Relaxed structures: Fe3PtNi8

In Fe3PtNi8, every Pt atom was replaced by Co or Au. Each began in the structure of Fe3PtNi8, and the atoms and the lattice relaxed within its symmetry.

Fe3PtNi8 (Pmmm), spin-polarized, relaxed in r2SCAN:
{"group": "Pmmm", "cell": {"a": 3.572, "b": 3.576, "c": 10.642}, "sites": [["Fe", "1a", 0, 0, 0], ["Fe", "2q", 0, 0, 0.3233], ["Ni", "1f", 0.5, 0.5, 0], ["Ni", "1g", 0, 0.5, 0.5], ["Ni", "2r", 0, 0.5, 0.162], ["Ni", "2s", 0.5, 0, 0.162], ["Ni", "2t", 0.5, 0.5, 0.3251], ["Pt", "1d", 0.5, 0, 0.5]]}

Fe3CoNi8 (Pmmm), spin-polarized, relaxed in r2SCAN:
{"group": "Pmmm", "cell": {"a": 3.502, "b": 3.54, "c": 10.516}, "sites": [["Co", "1d", 0.5, 0, 0.5], ["Fe", "1a", 0, 0, 0], ["Fe", "2q", 0, 0, 0.3351], ["Ni", "1f", 0.5, 0.5, 0], ["Ni", "1g", 0, 0.5, 0.5], ["Ni", "2r", 0, 0.5, 0.1667], ["Ni", "2s", 0.5, 0, 0.1661], ["Ni", "2t", 0.5, 0.5, 0.3324]]}

Fe3AuNi8 (Pmmm), spin-polarized, relaxed in r2SCAN:
{"group": "Pmmm", "cell": {"a": 3.55, "b": 3.598, "c": 10.766}, "sites": [["Au", "1g", 0, 0.5, 0.5], ["Fe", "1a", 0, 0, 0], ["Fe", "2q", 0, 0, 0.3182], ["Ni", "1d", 0.5, 0, 0.5], ["Ni", "1f", 0.5, 0.5, 0], ["Ni", "2r", 0, 0.5, 0.1602], ["Ni", "2s", 0.5, 0, 0.1603], ["Ni", "2t", 0.5, 0.5, 0.321]]}
